Orthorhombic Fe2Ni3Cd3Ga2 from first principles

The starting structure is that of Ni5Ga3Ge2 (Cmcm), with the Ni on one of its sites replaced by Fe, Ga replaced by Cd, and Ge replaced by Ga.

VASP relaxed the atoms and the lattice in PBE, with PBE PAW potentials (Fe_pv, Ni_pv, Ga_d, Cd), a 520 eV cutoff, Gaussian smearing of 0.1 eV and 7×7×2 k-points along the computed cell's own vectors. The spins are collinear and spin–orbit coupling is left out, so no moment has an orbital part. An atom's moment is the part within a sphere round it, so the atoms' moments needn't add up to the cell's. In a test, such moments on V to Ni lay typically 0.2 to 0.4 μB from measured ordered moments. In a test, a search of spin orders like the one below ended with antiparallel spins for three in four known antiferromagnets, and with parallel ones for seven in eight ferromagnets.

Computing times, on virtual CPUs of a shared server
Method | k-points | Work | Runs | Total CPU time
PBE (VASP) | 7×7×2 | 1 cell of 20 atoms, relaxed | 6 | 9.2 h
A total includes any relaxation, mostly from another method's geometry, and further runs for band edges, spin states, other properties or references, whose cells and meshes can differ.

The PBE formation energy is against the pure elements, each relaxed by the same method, and has no fitted corrections. In a test on known compounds, such values lay typically 0.05 eV per atom from measured enthalpies, and over 0.18 in one case of ten. It doesn't show whether the crystal is stable against other compounds.

The crystal is orthorhombic (Cmcm). Its 20-atom cell in extended XYZ format, in Å:
20
Lattice="2.0359 -6.1983 0 2.0359 6.1983 0 0 0 12.2508" pbc="T T T"
Fe 2.036 1.884 4.208
Fe 2.036 -1.884 8.043
Fe 2.036 -1.884 10.333
Fe 2.036 1.884 1.918
Ni 2.036 -5.735 4.29
Ni 2.036 5.735 7.961
Ni 2.036 5.735 10.415
Ni 2.036 -5.735 1.836
Ni 2.036 4.281 3.063
Ni 2.036 -4.281 9.188
Ga 2.036 -3.31 3.063
Ga 2.036 3.31 9.188
Ga 2.036 -0.505 3.063
Ga 2.036 0.505 9.188
Cd 2.036 4.127 5.779
Cd 2.036 -4.127 6.472
Cd 2.036 -4.127 11.904
Cd 2.036 4.127 0.346
Cd 2.036 0 6.125
Cd 2.036 0 0

Spin moments in μB, in the same order of atoms:
PBE: 2.46 −2.46 −2.46 2.46 0.39 −0.39 −0.39 0.39 0.13 −0.13 −0.04 0.04 −0.02 0.02 −0.01 0.01 0.01 −0.01 0.00 0.00

Property | Method and value
Net spin moment of the 20-atom cell | PBE gives 0.00 μB
Formation energy | PBE gives −0.017 eV/atom
Volume | PBE gives 15.46 Å³ per atom

In PBE the state given has antiparallel spins that cancel, and no gap or one of under 0.1 eV. Its spins started with sizes of 3 μB on Fe and 1.5 μB on some of the Ni. The crystal was first relaxed from a start with parallel spins, and two other patterns of signs were then tried at that geometry. The lower lay 4 meV per atom of Fe or Ni below the first state, so it was relaxed in its turn and is the one given. The first had parallel spins, with a net moment of 11.49 μB for this cell. So small a difference leaves the true order open. The relaxation kept the symmetry of the atoms and their starting spins. Any distortions of under 0.02 Å were then averaged out.